Crystal record: CdCr2O4 (Fd-3m)

The starting structure is Materials Project mp-19262.

VASP relaxed the atoms and the lattice in PBE+U, with PBE PAW potentials (O, Cr_pv, Cd), a 520 eV cutoff, Gaussian smearing of 0.05 eV, U = 3.7 eV on Cr d and 5×5×5 k-points along the computed cell's own vectors. r2SCAN was run once at that geometry, with no U, from the same starting spins. Its potential for Cr has the 3p shell in the core. The spins are collinear and spin–orbit coupling is left out, so no moment has an orbital part. An atom's moment is the part within a sphere round it, so the atoms' moments needn't add up to the cell's. In a test, such moments on V to Ni lay typically 0.2 to 0.4 μB from measured ordered moments. In a test, a search of spin orders like the one below ended with antiparallel spins for three in four known antiferromagnets, and with parallel ones for seven in eight ferromagnets.

Computing times, on virtual CPUs of a shared Intel Xeon server
Method | k-points | Work | Runs | Total CPU time
PBE+U (VASP) | 5×5×5 | 1 cell of 14 atoms, relaxed | 5 | 90 min
r2SCAN (VASP) | 5×5×5 | 1 cell of 14 atoms, fixed geometry | 1 | 7.7 min
A total includes any relaxation, mostly from another method's geometry, and further runs for band edges, spin states, other properties or references, whose cells and meshes can differ.

The PBE+U formation energy is against the pure elements, each relaxed by the same method but with no U on Cr. It includes the fitted corrections of Wang et al. (2021) that the Materials Project uses: −0.687 eV for each O and −1.999 eV for each Cr. In a test on known compounds, such values lay typically 0.05 eV per atom from measured enthalpies, and over 0.18 in one case of ten. It doesn't show whether the crystal is stable against other compounds.

Net spin moment of the 14-atom cell: PBE+U gives 12.00 μB, r2SCAN gives 11.99 μB
Formation energy: PBE+U gives −2.142 eV/atom
Volume: PBE+U gives 12.04 Å³ per atom

In PBE+U the state given has parallel spins, and a gap at the computed k-points. Its spins started with sizes of 4 μB on Cr. The crystal was first relaxed from a start with parallel spins, and two other patterns of signs were then tried at that geometry. The first state is the one given. The nearest other had antiparallel spins that cancel, and lay 4 meV per atom of Cr above it. So small a difference leaves the true order open. The relaxation kept the symmetry of the atoms and their starting spins. Any distortions of under 0.02 Å were then averaged out.

The crystal is cubic (Fd-3m). Its 14-atom cell in JSON:
{"lattice_angstrom": [[0.0, 4.3839, 4.3839], [4.3839, 0.0, 4.3839], [4.3839, 4.3839, 0.0]], "species": ["O", "O", "O", "O", "O", "O", "O", "O", "Cr", "Cr", "Cr", "Cr", "Cd", "Cd"], "fractional": [[0.8565, 0.8565, 0.8565], [0.8196, 0.3935, 0.3935], [0.3935, 0.3935, 0.8196], [0.3935, 0.8196, 0.3935], [0.8565, 0.8565, 0.4304], [0.8565, 0.4304, 0.8565], [0.3935, 0.3935, 0.3935], [0.4304, 0.8565, 0.8565], [0.625, 0.625, 0.125], [0.625, 0.125, 0.625], [0.125, 0.625, 0.625], [0.625, 0.625, 0.625], [0.25, 0.25, 0.25], [0.0, 0.0, 0.0]]}

Spin moments in μB, in the same order of atoms:
PBE+U: −0.04 −0.04 −0.04 −0.04 −0.04 −0.04 −0.04 −0.04 2.99 2.99 2.99 2.99 0.02 0.02
r2SCAN: −0.02 −0.02 −0.02 −0.02 −0.02 −0.02 −0.02 −0.02 2.94 2.94 2.94 2.94 0.02 0.02

The measured lattice constant a is 8.596 Å (Rudolf et al., 2007; the middle of 4 reports), while PBE+U gives 8.768 Å.